Relaxed structures: YNbO4

Biaxial strain was applied to YNbO4 in the (001) plane. Positive strain is tensile. The atoms and the rest of the lattice relaxed, so that the only stress is the imposed one.

YNbO4 (I41/a), +0.8% biaxial strain in the (001) plane, relaxed in r2SCAN (our DFT code):
{"group": "I4_1/a", "origin": 2, "cell": {"a": 5.24, "c": 10.927}, "sites": [["Nb", "4a", 0, 0.25, 0.125], ["O", "16f", 0.1756, 0.4998, 0.2147], ["Y", "4b", 0, 0.25, 0.625]]}

YNbO4 (I41/a), +0.8% biaxial strain in the (001) plane, relaxed in PBEsol (our DFT code):
{"group": "I4_1/a", "origin": 2, "cell": {"a": 5.212, "c": 10.832}, "sites": [["Nb", "4a", 0, 0.25, 0.125], ["O", "16f", 0.1781, 0.4994, 0.2158], ["Y", "4b", 0, 0.25, 0.625]]}

YNbO4 (I41/a), +0.8% biaxial strain in the (001) plane, relaxed in r2SCAN-L (VASP):
{"group": "I4_1/a", "origin": 2, "cell": {"a": 5.242, "c": 10.923}, "sites": [["Nb", "4a", 0, 0.25, 0.125], ["O", "16f", 0.1764, 0.0003, 0.785], ["Y", "4b", 0, 0.25, 0.625]]}

YNbO4 (I41/a), +1.6% biaxial strain in the (001) plane, relaxed in r2SCAN (our DFT code):
{"group": "I4_1/a", "origin": 2, "cell": {"a": 5.281, "c": 10.874}, "sites": [["Nb", "4a", 0, 0.25, 0.125], ["O", "16f", 0.1734, 0.4996, 0.2148], ["Y", "4b", 0, 0.25, 0.625]]}

YNbO4 (I41/a), +1.6% biaxial strain in the (001) plane, relaxed in PBEsol (our DFT code):
{"group": "I4_1/a", "origin": 2, "cell": {"a": 5.254, "c": 10.779}, "sites": [["Nb", "4a", 0, 0.25, 0.125], ["O", "16f", 0.1759, 0.4993, 0.2158], ["Y", "4b", 0, 0.25, 0.625]]}

YNbO4 (I41/a), +1.6% biaxial strain in the (001) plane, relaxed in r2SCAN-L (VASP):
{"group": "I4_1/a", "origin": 2, "cell": {"a": 5.284, "c": 10.87}, "sites": [["Nb", "4a", 0, 0.25, 0.125], ["O", "16f", 0.1742, 0.0002, 0.785], ["Y", "4b", 0, 0.25, 0.625]]}

YNbO4 (I41/a), +2.4% biaxial strain in the (001) plane, relaxed in r2SCAN (our DFT code):
{"group": "I4_1/a", "origin": 2, "cell": {"a": 5.323, "c": 10.823}, "sites": [["Nb", "4a", 0, 0.25, 0.125], ["O", "16f", 0.1709, 0.4994, 0.2149], ["Y", "4b", 0, 0.25, 0.625]]}

YNbO4 (I41/a), +2.4% biaxial strain in the (001) plane, relaxed in PBEsol (our DFT code):
{"group": "I4_1/a", "origin": 2, "cell": {"a": 5.295, "c": 10.73}, "sites": [["Nb", "4a", 0, 0.25, 0.125], ["O", "16f", 0.1734, 0.4992, 0.2159], ["Y", "4b", 0, 0.25, 0.625]]}

YNbO4 (I41/a), +2.4% biaxial strain in the (001) plane, relaxed in r2SCAN-L (VASP):
{"group": "I4_1/a", "origin": 2, "cell": {"a": 5.325, "c": 10.818}, "sites": [["Nb", "4a", 0, 0.25, 0.125], ["O", "16f", 0.1718, 0.0001, 0.7848], ["Y", "4b", 0, 0.25, 0.625]]}

YNbO4 (I41/a), +2.4% biaxial strain in the (001) plane, other dimensions held, relaxed in r2SCAN (our DFT code):
{"group": "I4_1/a", "origin": 2, "cell": {"a": 5.323, "c": 10.983}, "sites": [["Nb", "4a", 0, 0.25, 0.125], ["O", "16f", 0.1693, 0.0006, 0.7863], ["Y", "4b", 0, 0.25, 0.625]]}

YNbO4 (I41/a), +2.4% biaxial strain in the (001) plane, other dimensions held, relaxed in PBEsol (our DFT code):
{"group": "I4_1/a", "origin": 2, "cell": {"a": 5.295, "c": 10.886}, "sites": [["Nb", "4a", 0, 0.25, 0.125], ["O", "16f", 0.1714, 0.0005, 0.7853], ["Y", "4b", 0, 0.25, 0.625]]}

YNbO4 (I41/a), +2.4% biaxial strain in the (001) plane, other dimensions held, relaxed in r2SCAN-L (VASP):
{"group": "I4_1/a", "origin": 2, "cell": {"a": 5.325, "c": 10.979}, "sites": [["Nb", "4a", 0, 0.25, 0.125], ["O", "16f", 0.17, 0.0014, 0.7861], ["Y", "4b", 0, 0.25, 0.625]]}
